Relaxed structures: Ca2BiTaO6

One point defect at a time was put into Ca2BiTaO6: O vacancy; Ca vacancy; O interstitial. The perfect cell has 30 atoms. Its lattice was held, and the atoms relaxed.

Ca2BiTaO6 (R-3), relaxed in HSE06:
{"group": "R-3", "cell": {"a": 5.861, "c": 14.193}, "sites": [["Bi", "3a", 0, 0, 0], ["Ca", "6c", 0, 0, 0.2769], ["O", "18f", 0.0302, 0.7431, 0.5837], ["Ta", "3b", 0, 0, 0.5]]}

A neutral O vacancy in Ca2BiTaO6 (R-3), 30-atom cell, relaxed in HSE06 (doubtful: the cells may differ in a second way, such as a distortion that only some of them made, so their differences needn't come from the stated change):
29
Lattice="-5.8608 0 0 -2.9304 5.0756 0 0 0 -14.1927" pbc="T T T"
Ca -2.949 1.751 -13.444
O -5.191 1.799 -12.724
O -7.575 3.609 -12.682
O -4.837 4.77 -12.736
Ta -5.862 3.392 -11.849
Ca -8.761 5.06 -11.129
O -6.723 2.038 -10.488
O -4.256 3.279 -10.496
O -6.537 4.784 -10.476
Bi -2.898 1.669 -9.657
Ca -5.807 3.356 -8.697
O -2.27 3.504 -8.165
O -4.801 1.371 -7.972
O -1.711 0.352 -7.884
Ta -2.878 4.966 -7.198
Ca -3.067 1.641 -6.317
O -3.817 3.793 -5.88
O -7.321 4.953 -5.816
Bi -5.952 3.178 -4.952
Ca -2.921 4.931 -3.955
O -4.591 1.798 -3.41
O -1.892 3.021 -3.353
O -2.061 0.221 -3.113
Ta -2.941 1.693 -2.381
Ca -5.862 3.451 -1.781
O -3.859 0.407 -1.073
O -3.653 3.186 -1.113
O -1.347 1.703 -0.965
Bi -0.06 0.08 -0.188

A neutral O vacancy in Ca2BiTaO6 (R-3), 30-atom cell, relaxed in PBEsol (doubtful: the cells may differ in a second way, such as a distortion that only some of them made, so their differences needn't come from the stated change):
29
Lattice="-5.8459 0 0 -2.9229 5.0627 0 0 0 -14.1383" pbc="T T T"
Ca -2.941 1.732 -13.396
O -5.174 1.787 -12.679
O -4.813 4.773 -12.685
O -7.574 3.606 -12.649
Ta -5.851 3.384 -11.802
Ca -8.747 5.057 -11.083
O -6.677 2.038 -10.439
O -4.257 3.31 -10.442
O -6.552 4.763 -10.428
Bi -2.899 1.674 -9.622
Ca -5.798 3.363 -8.657
O -2.262 3.481 -8.111
O -4.769 1.382 -7.963
O -1.715 0.358 -7.859
Ta -8.713 4.98 -7.163
Ca -3.041 1.652 -6.297
O -3.798 3.786 -5.833
O -7.287 4.966 -5.784
Bi -5.915 3.163 -4.943
Ca -2.907 4.919 -3.942
O -4.612 1.801 -3.388
O -1.889 3.007 -3.354
O -2.073 0.189 -3.137
Ta -2.929 1.673 -2.375
Ca -5.846 3.419 -1.782
O -3.82 0.376 -1.062
O -3.661 3.15 -1.096
O -1.356 1.708 -0.972
Bi -0.056 0.055 -0.182

A neutral O vacancy in Ca2BiTaO6 (R-3), 30-atom cell, relaxed in r2SCAN (doubtful: the cells may differ in a second way, such as a distortion that only some of them made, so their differences needn't come from the stated change):
29
Lattice="-5.8666 0 0 -2.9333 5.0806 0 0 0 -14.1554" pbc="T T T"
Ca -2.955 1.746 -13.4
O -5.197 1.799 -12.693
O -7.591 3.618 -12.659
O -4.837 4.783 -12.703
Ta -5.872 3.397 -11.819
Ca -8.775 5.073 -11.092
O -6.713 2.046 -10.455
O -4.269 3.306 -10.461
O -6.561 4.782 -10.443
Bi -2.906 1.676 -9.642
Ca -5.814 3.371 -8.66
O -2.275 3.5 -8.139
O -4.796 1.374 -7.972
O -1.716 0.359 -7.867
Ta -2.879 4.983 -7.183
Ca -3.058 1.649 -6.295
O -3.818 3.797 -5.857
O -7.322 4.966 -5.802
Bi -5.947 3.173 -4.945
Ca -2.917 4.934 -3.943
O -4.605 1.796 -3.401
O -1.898 3.018 -3.352
O -2.062 0.213 -3.117
Ta -2.939 1.685 -2.373
Ca -5.867 3.442 -1.776
O -3.843 0.392 -1.062
O -3.668 3.172 -1.102
O -1.355 1.716 -0.962
Bi -0.061 0.069 -0.191

A neutral Ca vacancy in Ca2BiTaO6 (R-3), 30-atom cell, relaxed in HSE06:
29
Lattice="-5.8608 0 0 -2.9304 5.0756 0 0 0 -14.1927" pbc="T T T"
Bi 0 0 -14.161
Ca -2.93 1.692 -13.431
O -5.176 1.988 -12.982
O -7.412 3.489 -12.982
O -4.994 4.675 -12.982
Ta -5.861 3.384 -11.863
O -7.049 2.322 -10.496
O -4.348 2.885 -10.496
O -6.186 4.943 -10.496
Bi -2.93 1.692 -9.584
Ca -5.861 3.384 -8.692
O -1.747 0.445 -8.161
O -4.602 1.29 -8.161
O -2.443 3.34 -8.161
Ta 0 0 -7.162
Ca -2.93 1.692 -6.312
O -6.458 1.447 -5.962
O -3.885 3.835 -5.962
O -7.239 4.869 -5.962
Bi -5.861 3.384 -4.701
Ca 0 0 -3.973
O -2.274 0.162 -3.454
O -4.583 1.888 -3.454
O -1.934 3.025 -3.454
Ta -2.93 1.692 -2.411
O -3.904 0.421 -1.132
O -1.343 1.484 -1.132
O -3.544 3.171 -1.132
Ca -5.861 3.384 -0.882

A neutral Ca vacancy in Ca2BiTaO6 (R-3), 30-atom cell, relaxed in PBEsol:
29
Lattice="-5.8459 0 0 -2.9229 5.0627 0 0 0 -14.1383" pbc="T T T"
Bi 0 0 -14.105
Ca -2.923 1.688 -13.409
O -5.152 1.973 -12.946
O -7.408 3.475 -12.946
O -4.978 4.678 -12.946
Ta -5.846 3.375 -11.821
O -6.975 2.288 -10.461
O -4.34 2.941 -10.461
O -6.223 4.896 -10.461
Bi -2.923 1.688 -9.559
Ca -5.846 3.375 -8.653
O -1.751 0.403 -8.11
O -4.621 1.315 -8.11
O -2.396 3.345 -8.11
Ta 0 0 -7.133
Ca -2.923 1.688 -6.273
O -6.465 1.44 -5.918
O -3.86 3.807 -5.918
O -7.212 4.879 -5.918
Bi -5.846 3.375 -4.693
Ca 0 0 -3.96
O -2.251 0.161 -3.447
O -4.581 1.869 -3.447
O -1.937 3.033 -3.447
Ta -2.923 1.688 -2.411
O -3.878 0.408 -1.127
O -1.337 1.5 -1.127
O -3.554 3.155 -1.127
Ca -5.846 3.375 -0.884

A neutral Ca vacancy in Ca2BiTaO6 (R-3), 30-atom cell, relaxed in r2SCAN:
29
Lattice="-5.8666 0 0 -2.9333 5.0806 0 0 0 -14.1554" pbc="T T T"
Bi 0 0 -14.115
Ca -2.933 1.694 -13.395
O -5.176 1.988 -12.959
O -7.424 3.488 -12.959
O -5 4.685 -12.959
Ta -5.867 3.387 -11.835
O -7.022 2.299 -10.477
O -4.347 2.93 -10.477
O -6.231 4.932 -10.477
Bi -2.933 1.694 -9.565
Ca -5.867 3.387 -8.654
O -1.755 0.419 -8.129
O -4.627 1.31 -8.129
O -2.418 3.352 -8.129
Ta 0 0 -7.144
Ca -2.933 1.694 -6.265
O -6.475 1.445 -5.935
O -3.881 3.831 -5.935
O -7.244 4.885 -5.935
Bi -5.867 3.387 -4.7
Ca 0 0 -3.946
O -2.274 0.162 -3.453
O -4.589 1.888 -3.453
O -1.937 3.031 -3.453
Ta -2.933 1.694 -2.407
O -3.905 0.418 -1.132
O -1.343 1.49 -1.132
O -3.552 3.173 -1.132
Ca -5.867 3.387 -0.902

A neutral O interstitial in Ca2BiTaO6 (R-3), 30-atom cell, relaxed in HSE06 (doubtful: the cells may differ in a second way, such as a distortion that only some of them made, so their differences needn't come from the stated change):
31
Lattice="-5.8608 0 0 -2.9304 5.0756 0 0 0 -14.1927" pbc="T T T"
Ca -3.099 1.975 -13.494
O -4.908 4.006 -13.388
O -5.315 1.581 -12.68
O -7.644 3.602 -12.622
O -2.175 0.025 -12.46
Ta -5.972 3.301 -11.763
Ca -2.931 5.024 -11.017
O -4.29 3.22 -10.597
O -6.722 2.012 -10.463
O -6.621 4.685 -10.357
Bi -2.989 1.611 -9.627
Ca -5.879 3.335 -8.636
O -4.755 1.336 -8.053
O -1.684 0.223 -8.049
O -2.314 3.448 -8.044
Ta -2.916 5.041 -7.145
Ca -2.917 1.697 -6.352
O -6.517 1.466 -5.836
O -3.767 3.795 -5.803
O -7.168 4.939 -5.846
Bi -5.841 3.384 -4.892
Ca -5.827 0.013 -4.004
O -4.507 1.89 -3.464
O -1.781 3.081 -3.385
O -2.194 0.11 -3.234
Ta -2.881 1.781 -2.464
Ca -5.798 3.563 -1.577
O -3.551 3.17 -1.252
O -3.843 0.52 -1.071
O -1.262 1.705 -1.057
Bi -5.81 0.217 -0.186

A neutral O interstitial in Ca2BiTaO6 (R-3), 30-atom cell, relaxed in PBEsol (doubtful: the cells may differ in a second way, such as a distortion that only some of them made, so their differences needn't come from the stated change):
31
Lattice="-5.8459 0 0 -2.9229 5.0627 0 0 0 -14.1383" pbc="T T T"
Ca -3.091 1.956 -13.438
O -4.845 4.033 -13.339
O -5.294 1.586 -12.63
O -7.628 3.616 -12.615
O -2.182 0.05 -12.37
Ta -5.952 3.3 -11.73
Ca -2.926 5.023 -10.987
O -4.282 3.239 -10.548
O -6.702 2.01 -10.423
O -6.633 4.661 -10.313
Bi -2.977 1.615 -9.596
Ca -5.865 3.332 -8.612
O -1.697 0.213 -8.018
O -4.754 1.343 -8.026
O -2.298 3.419 -8.008
Ta -2.908 5.031 -7.115
Ca -2.9 1.688 -6.345
O -6.524 1.426 -5.8
O -3.734 3.758 -5.763
O -7.156 4.962 -5.81
Bi -5.813 3.377 -4.881
Ca -5.806 0.016 -3.991
O -4.542 1.909 -3.403
O -7.622 3.089 -3.356
O -2.2 0.102 -3.264
Ta -2.866 1.762 -2.449
Ca -5.783 3.519 -1.601
O -3.559 3.165 -1.218
O -3.779 0.489 -1.065
O -1.286 1.701 -1.056
Bi -5.783 0.173 -0.204

A neutral O interstitial in Ca2BiTaO6 (R-3), 30-atom cell, relaxed in r2SCAN (doubtful: the cells may differ in a second way, such as a distortion that only some of them made, so their differences needn't come from the stated change):
31
Lattice="-5.8666 0 0 -2.9333 5.0806 0 0 0 -14.1554" pbc="T T T"
Ca -3.106 1.973 -13.453
O -4.893 4.022 -13.358
O -5.316 1.587 -12.643
O -7.653 3.617 -12.605
O -2.181 0.045 -12.402
Ta -5.978 3.31 -11.733
Ca -2.938 5.035 -10.981
O -4.298 3.24 -10.563
O -6.722 2.017 -10.431
O -6.643 4.677 -10.322
Bi -2.991 1.616 -9.615
Ca -5.884 3.339 -8.603
O -1.69 0.22 -8.033
O -4.761 1.337 -8.041
O -2.316 3.439 -8.027
Ta -2.917 5.046 -7.129
Ca -2.913 1.695 -6.339
O -6.531 1.448 -5.819
O -3.756 3.787 -5.78
O -7.177 4.958 -5.829
Bi -5.837 3.388 -4.889
Ca -5.827 0.013 -3.985
O -4.529 1.902 -3.443
O -7.646 3.087 -3.371
O -2.202 0.107 -3.249
Ta -2.881 1.778 -2.458
Ca -5.807 3.552 -1.584
O -3.564 3.176 -1.243
O -3.826 0.51 -1.07
O -1.281 1.709 -1.052
Bi -5.814 0.2 -0.191
